Relaxed structures: TiNbCN

In TiNbCN, every N atom was replaced by P or As. Each began in the structure of TiNbCN, and the atoms and the lattice relaxed within its symmetry.

TiNbCP (R3m), relaxed in PBEsol (VASP):
{"group": "R3m", "cell": {"a": 3.222, "c": 17.213}, "sites": [["C", "3a", 0, 0, 0.2526], ["Nb", "3a", 0, 0, 0.5163], ["P", "3a", 0, 0, 0.7488], ["Ti", "3a", 0, 0, 0.9823]]}

TiNbCAs (R3m), relaxed in PBE (CP2K):
{"group": "R3m", "cell": {"a": 3.275, "c": 18.198}, "sites": [["As", "3a", 0, 0, 0.2506], ["C", "3a", 0, 0, 0.748], ["Nb", "3a", 0, 0, 0.4786], ["Ti", "3a", 0, 0, 0.0227]]}
